Relaxed structures: Y4SiPTeSe

The P and Te atoms of Y4SiPTeSe were arranged in different patterns on the sites that they share. All patterns used one cell of 16 atoms with 4 of these sites, and the atoms and the lattice relaxed.

Y4SiPTeSe (Imma), C2/m order with 100% unlike pairs, relaxed in PBEsol:
{"group": "Imma", "cell": {"a": 8.199, "b": 11.623, "c": 8.228}, "sites": [["P", "4b", 0, 0, 0.5], ["Se", "4c", 0.25, 0.25, 0.25], ["Si", "4d", 0.25, 0.25, 0.75], ["Te", "4a", 0, 0, 0], ["Y", "4e", 0, 0.25, 0.5081], ["Y", "4e", 0, 0.25, 0.9881], ["Y", "8g", 0.25, 0.0063, 0.75]]}

Y4SiPTeSe (Imma), C2/m order with 50% unlike pairs, relaxed in r2SCAN:
{"group": "Imma", "cell": {"a": 8.291, "b": 8.35, "c": 11.768}, "sites": [["P", "4d", 0.25, 0.25, 0.75], ["Se", "4b", 0, 0, 0.5], ["Si", "4a", 0, 0, 0], ["Te", "4c", 0.25, 0.25, 0.25], ["Y", "8h", 0, 0.0226, 0.757], ["Y", "8i", 0.2381, 0.25, 0.9895]]}

Y4SiPTeSe (Imma), C2/m order with 50% unlike pairs, relaxed in PBEsol:
{"group": "Imma", "cell": {"a": 8.168, "b": 8.242, "c": 11.602}, "sites": [["P", "4d", 0.25, 0.25, 0.75], ["Se", "4b", 0, 0, 0.5], ["Si", "4a", 0, 0, 0], ["Te", "4c", 0.25, 0.25, 0.25], ["Y", "8h", 0, 0.0222, 0.7556], ["Y", "8i", 0.2404, 0.25, 0.9896]]}
